Relaxed structures: Ta3W4Mo

In Ta3W4Mo, every Mo atom was replaced by Ti, Nb or Ru. Each began in the structure of Ta3W4Mo, and the atoms and the lattice relaxed within its symmetry.

Ta3W4Mo (Pmm2), relaxed in r2SCAN (our DFT code):
{"group": "Pmm2", "cell": {"a": 5.132, "b": 5.158, "c": 5.096}, "sites": [["Mo", "1b", 0, 0.5, 0.7497], ["Ta", "1d", 0.5, 0.5, 0.5016], ["Ta", "2h", 0.5, 0.2472, 0.0014], ["W", "1a", 0, 0, 0.9992], ["W", "1b", 0, 0.5, 0.249], ["W", "2e", 0.2484, 0, 0.4988]]}

Ta3W4Mo (Pmm2), relaxed in OFR2 (VASP):
{"group": "Pmm2", "cell": {"a": 5.114, "b": 5.138, "c": 5.08}, "sites": [["Mo", "1b", 0, 0.5, 0.7498], ["Ta", "1d", 0.5, 0.5, 0.5015], ["Ta", "2h", 0.5, 0.2474, 0.0013], ["W", "1a", 0, 0, 0.9993], ["W", "1b", 0, 0.5, 0.249], ["W", "2e", 0.2485, 0, 0.4989]]}

Ta3W4Ti (Pmm2), relaxed in PBEsol (our DFT code):
{"group": "Pmm2", "cell": {"a": 5.101, "b": 5.154, "c": 5.072}, "sites": [["Ta", "1d", 0.5, 0.5, 0.4995], ["Ta", "2h", 0.5, 0.2467, 0.0008], ["Ti", "1b", 0, 0.5, 0.75], ["W", "1a", 0, 0, 0.0006], ["W", "1b", 0, 0.5, 0.2471], ["W", "2e", 0.2476, 0, 0.5006]]}

Ta3W4Nb (Pmm2), relaxed in PBEsol (our DFT code):
{"group": "Pmm2", "cell": {"a": 5.128, "b": 5.157, "c": 5.107}, "sites": [["Nb", "1b", 0, 0.5, 0.7499], ["Ta", "1d", 0.5, 0.5, 0.4949], ["Ta", "2h", 0.5, 0.2467, 0.9975], ["W", "1a", 0, 0, 0.0059], ["W", "1b", 0, 0.5, 0.2478], ["W", "2e", 0.2482, 0, 0.5033]]}

Ta3W4Ru (Pmm2), relaxed in PBEsol (our DFT code):
{"group": "Pmm2", "cell": {"a": 5.062, "b": 5.091, "c": 5.075}, "sites": [["Ru", "1b", 0, 0.5, 0.7514], ["Ta", "1d", 0.5, 0.5, 0.5097], ["Ta", "2h", 0.5, 0.2482, 0.0075], ["W", "1a", 0, 0, 0.9902], ["W", "1b", 0, 0.5, 0.2516], ["W", "2e", 0.2495, 0, 0.4911]]}

Ta3W4Ru (Pmm2), relaxed in OFR2 (VASP):
{"group": "Pmm2", "cell": {"a": 5.071, "b": 5.101, "c": 5.083}, "sites": [["Ru", "1b", 0, 0.5, 0.7513], ["Ta", "1d", 0.5, 0.5, 0.5094], ["Ta", "2h", 0.5, 0.2482, 0.0074], ["W", "1a", 0, 0, 0.9904], ["W", "1b", 0, 0.5, 0.2516], ["W", "2e", 0.2495, 0, 0.4912]]}
